Relaxed structures: MgZn

The crystal structure of MgZn at 5 GPa was changed from CsCl type to Cmmm or CuPt type. The composition was held, and the atoms and the lattice relaxed at 5 GPa within each structure's symmetry.

MgZn (Pm-3m), at 5 GPa, relaxed in r2SCAN (VASP):
{"group": "Pm-3m", "cell": {"a": 3.178}, "sites": [["Mg", "1a", 0, 0, 0], ["Zn", "1b", 0.5, 0.5, 0.5]]}

MgZn (Pm-3m), at 5 GPa, relaxed in LDA (Quantum ESPRESSO):
{"group": "Pm-3m", "cell": {"a": 3.126}, "sites": [["Mg", "1a", 0, 0, 0], ["Zn", "1b", 0.5, 0.5, 0.5]]}

MgZn (R-3m), at 5 GPa, relaxed in r2SCAN (VASP):
{"group": "R-3m", "cell": {"a": 2.957, "c": 13.212}, "sites": [["Mg", "3a", 0, 0, 0], ["Zn", "3b", 0, 0, 0.5]]}

MgZn (R-3m), at 5 GPa, relaxed in PBEsol (GPAW):
{"group": "R-3m", "cell": {"a": 2.953, "c": 13.142}, "sites": [["Mg", "3a", 0, 0, 0], ["Zn", "3b", 0, 0, 0.5]]}

MgZn (R-3m), at 5 GPa, relaxed in LDA (Quantum ESPRESSO):
{"group": "R-3m", "cell": {"a": 2.917, "c": 12.929}, "sites": [["Mg", "3a", 0, 0, 0], ["Zn", "3b", 0, 0, 0.5]]}
